Relaxed structures: CoCuSbP

Biaxial strain was applied to CoCuSbP in the (11-20) plane. Positive strain is tensile. Indices refer to the conventional cell of the ordered crystal (P3m1). The atoms and the rest of the lattice relaxed, so that the only stress is the imposed one.

CoCuSbP (P3m1), -1% biaxial strain in the (11-20) plane, relaxed in PBE (VASP):
{"group": "Cm", "cell": {"a": 6.328, "b": 3.729, "c": 5.373, "beta": 90.0}, "sites": [["Co", "2a", 0.4991, 0.5, 0.2064], ["Cu", "2a", 0.0024, 0, 0.7643], ["P", "2a", 0.3347, 0, 0.0579], ["Sb", "2a", 0.1638, 0.5, 0.4715]]}

CoCuSbP (P3m1), +1% biaxial strain in the (11-20) plane, relaxed in PBE (VASP):
{"group": "Cm", "cell": {"a": 6.456, "b": 3.652, "c": 5.481, "beta": 90.0}, "sites": [["Co", "2a", 0.4986, 0.5, 0.7965], ["Cu", "2a", 0.0033, 0, 0.233], ["P", "2a", 0.1675, 0.5, 0.9407], ["Sb", "2a", 0.3306, 0, 0.5297]]}

CoCuSbP (P3m1), +2% biaxial strain in the (11-20) plane, relaxed in PBE (VASP):
{"group": "Cm", "cell": {"a": 6.52, "b": 3.614, "c": 5.536, "beta": 90.0}, "sites": [["Co", "2a", 0.4969, 0.5, 0.7979], ["Cu", "2a", 0.0071, 0, 0.2316], ["P", "2a", 0.168, 0.5, 0.9403], ["Sb", "2a", 0.328, 0, 0.5303]]}

CoCuSbP (P3m1), +2% biaxial strain in the (11-20) plane, other dimensions held, relaxed in PBE (VASP):
{"group": "Cm", "cell": {"a": 6.52, "b": 3.69, "c": 5.536, "beta": 90.0}, "sites": [["Co", "2a", 0.4981, 0.5, 0.7981], ["Cu", "2a", 0.0043, 0, 0.2338], ["P", "2a", 0.1668, 0.5, 0.9363], ["Sb", "2a", 0.3308, 0, 0.5318]]}
